Computed properties of TaReS2Te2 (P3m1)

This crystal was derived from MoReS2Te2 (P3m1; itself made from MoS2 by substitution) by replacing Mo by Ta.

Method
PBE+D3(BJ): plane-wave DFT (VASP), gave the structure

Computing times, on virtual CPUs of a shared server
Method | k-points | One run
PBE+D3(BJ) (VASP) | 14×14×3 | 3.9 min on 1 CPU
One run is the wall time to compute the 6-atom cell from scratch, at fixed geometry with those k-points, plus any analysis of its bands, orbitals and charges, which differs between methods.

A machine-learned potential finds that this structure, once disturbed, distorts and gains at least 14 meV per atom. The density of states is a broadened average over interpolated bands, and can be 20% or more from the value at the Fermi level itself. The formation energy's elemental references include the S8 molecule.

Structure
data_TaReS2Te2
_symmetry_space_group_name_H-M 'P3m1'
_symmetry_Int_Tables_number 156
_cell_length_a 3.402
_cell_length_b 3.402
_cell_length_c 12.528
_cell_angle_alpha 90
_cell_angle_beta 90
_cell_angle_gamma 120
loop_
_atom_site_label
_atom_site_fract_x
_atom_site_fract_y
_atom_site_fract_z
S1 0 0 0.386
S2 0.3333 0.6667 0.868
Ta1 0.3333 0.6667 0.2675
Te1 0.3333 0.6667 0.6082
Te2 0 0 0.1111
Re1 0 0 0.7592

Properties
Property | PBE+D3(BJ)
Formation energy (eV/atom) | −0.406
Volume per atom (Å³) | 20.93
Density of states at E_F (states/eV per atom) | 0.88

It has no band gap in PBE+D3(BJ), and the states at the Fermi level are mainly Re d and Ta d.